CsRbCaZnBr6 (F-43m)

This crystal was built from Cs2PbZnBr6 (I4/m; itself made from CsPbBr3 by substitution) by replacing Pb by Ca, then replacing 50% of the Cs by Rb in an ordered pattern.

We optimised the atoms and lattice with plane-wave PBE in VASP, keeping the symmetry. We then ran the hybrid HSE06@PBE (GPAW) on the result. For comparison we relaxed it with the machine-learned potential PET-MAD-S 1.6.

Computing times, on virtual CPUs of a shared server
Method | k-points | One run
PBE (VASP) | 4×4×4 | not given
SCAN (GPAW) | 4×4×4 | 8.4 min on 8 CPUs
HSE06@PBE (GPAW) | 3×3×3 | 3.3 min on 4 CPUs
PET-MAD-S 1.6 | n/a | under 1 s on 1 CPU
One run is the wall time to compute the 10-atom cell from scratch, at fixed geometry with those k-points, plus any analysis of its bands, orbitals and charges, which differs between methods.

The formation energy's elemental references include the Br2 molecule.

The crystal is cubic (F-43m). Its primitive cell in extended XYZ format, in Å:
10
Lattice="-3.9183 3.9183 5.5413 3.9183 -3.9183 5.5413 3.9183 3.9183 -5.5413" pbc="T T T"
Zn 0 0 0
Br 0 0 2.654
Br 0 0 8.428
Br -2.041 2.041 5.541
Br 2.041 -2.041 5.541
Br 1.877 1.877 0
Br 2.041 2.041 5.541
Rb 0 3.918 2.771
Cs 3.918 0 2.771
Ca 0 0 5.541

Ca has 6 Br at 2.89 Å; Zn has 6 Br at 2.65 Å.

Property | Method and value
Band gap (eV) | PBE gives 2.54, HSE06@PBE gives 3.70
Formation energy (eV/atom) | PBE gives −1.649, PET-MAD-S 1.6 gives −1.924
Volume per atom (Å³) | PBE gives 34.03, PET-MAD-S 1.6 gives 32.73
Bulk modulus (GPa) | PBE gives 23, PET-MAD-S 1.6 gives 26
Harmonic-mean electron mass (m_e) | PBE gives 0.318
Mean electronic permittivity | PBE gives 3.41

In PBE the gap is direct; the valence edge is mainly Br p.

At 0 K, PBE finds a vibration that is very soft or unstable, though local-orbital PBE+D3 in the program CP2K finds no imaginary vibration at the zone centre.